Relaxed structures: AlSbSe4

One point defect at a time was put into AlSbSe4: Sb-on-Se antisite (next to 1 Al and 2 Sb); Se vacancy (next to 2 Al and 1 Sb); Se interstitial. The perfect cell has 36 atoms. Its lattice was held, and the atoms relaxed.

A neutral Sb-on-Se antisite (next to 1 Al and 2 Sb) in AlSbSe4 (C2/m), 36-atom cell, relaxed in rVV10:
36
Lattice="-5.275 5.7276 -6.4799 5.275 5.7276 6.4799 6.6679 -5.7276 -6.6913" pbc="T T T"
Sb 1.195 1.857 -9.837
Se -0.494 3.691 -8.872
Se 2.379 1.863 -7.344
Al 0.741 -0.012 -6.565
Al 0.832 3.696 -6.594
Al 6.379 -1.625 -6.546
Se 5.283 4.039 -5.985
Se 4.768 -3.41 -5.779
Se 5.009 0.301 -5.737
Se -0.817 1.919 -5.725
Se -0.739 5.639 -5.749
Sb -3.297 5.086 -5.339
Se 7.984 -1.786 -4.533
Se 8.014 2.025 -4.388
Se 2.189 3.846 -4.375
Se 2.095 -0.126 -4.334
Se 2.052 7.635 -4.293
Sb 0.455 1.894 -3.394
Sb 6.366 0.025 -3.341
Sb 6.045 3.79 -3.247
Sb 0.499 5.686 -3.149
Se 4.519 1.896 -2.201
Se -1.311 3.872 -2.215
Se 4.541 5.804 -2.22
Se -1.329 7.557 -2.167
Se 7.603 3.887 -1.006
Se 1.858 9.156 -0.943
Se 7.509 0.046 -0.825
Se 1.608 5.57 -0.69
Al 10.985 0.489 -0.508
Se 1.334 1.429 -0.41
Al 6.08 2.063 -0.098
Al 0.119 7.607 0.04
Se 4.404 3.781 0.705
Sb 5.528 3.807 3.143
Se 3.686 5.788 3.908

A neutral Se vacancy (next to 2 Al and 1 Sb) in AlSbSe4 (C2/m), 36-atom cell, relaxed in rVV10:
35
Lattice="-5.275 5.7276 -6.4799 5.275 5.7276 6.4799 6.6679 -5.7276 -6.6913" pbc="T T T"
Se 2.79 0 -11.025
Sb 1.065 1.89 -9.929
Se -0.689 3.763 -8.766
Se 2.37 1.814 -7.469
Al 6.654 -1.917 -6.663
Al 6.654 1.917 -6.663
Al 0.849 3.564 -6.684
Se 5.063 -3.81 -5.872
Se 5.084 0 -5.864
Se 5.063 3.81 -5.872
Se -0.874 1.944 -5.762
Se 8.017 -1.871 -4.444
Se 2.057 0 -4.355
Se 8.017 1.871 -4.444
Se 2.026 3.833 -4.403
Se 2.026 7.622 -4.403
Sb 6.238 0 -3.382
Sb 6.34 3.838 -3.449
Sb 0.354 1.905 -3.267
Sb 0.363 5.728 -3.155
Se 4.643 5.728 -2.357
Se 4.586 1.965 -2.286
Se -1.39 3.772 -2.198
Se -1.39 7.683 -2.198
Se 7.645 3.914 -0.989
Se 7.32 0 -0.781
Se 1.57 1.904 -0.79
Se 1.59 5.728 -0.844
Se 1.57 9.552 -0.79
Al 11.915 0 -0.229
Al 6.124 2.164 -0.204
Al 5.962 5.728 -0.11
Se 4.401 3.784 0.718
Sb 5.629 3.822 3.213
Se 3.895 5.728 4.244

A neutral Se interstitial in AlSbSe4 (C2/m), 36-atom cell, relaxed in rVV10:
37
Lattice="-5.275 5.7276 -6.4799 5.275 5.7276 6.4799 6.6679 -5.7276 -6.6913" pbc="T T T"
Se 2.762 0.033 -10.916
Sb 0.916 1.9 -9.956
Se 3.849 3.818 -8.168
Se 2.134 1.968 -7.379
Al 0.502 3.818 -6.651
Se 5.073 -3.838 -5.957
Se 5.073 0.02 -5.957
Se 5.139 3.818 -5.89
Se -0.896 1.881 -5.755
Se -0.896 5.756 -5.755
Se 7.965 -1.909 -4.458
Se 2.111 -0.01 -4.442
Se 8.037 1.876 -4.436
Se 2.158 3.818 -4.438
Sb 6.191 0.009 -3.476
Sb 0.515 1.989 -3.358
Sb 0.515 5.648 -3.358
Sb 6.381 3.818 -3.279
Se 4.484 -1.909 -2.407
Se 4.562 1.911 -2.3
Se -1.335 3.818 -2.331
Se 4.562 5.726 -2.3
Se -1.249 7.564 -2.237
Se 7.409 -0.058 -0.899
Se 7.525 3.818 -0.883
Se 1.61 1.957 -0.788
Se 1.61 5.68 -0.788
Se 1.649 9.546 -0.767
Al -0.084 3.818 -0.124
Al 0.105 0.035 0.007
Al 5.797 2.05 -0.041
Al 5.797 5.587 -0.041
Al 0.105 7.602 0.007
Se 4.279 3.818 0.836
Se 7.386 1.919 2.038
Sb 5.776 3.818 3.214
Se 4.026 5.8 4.243
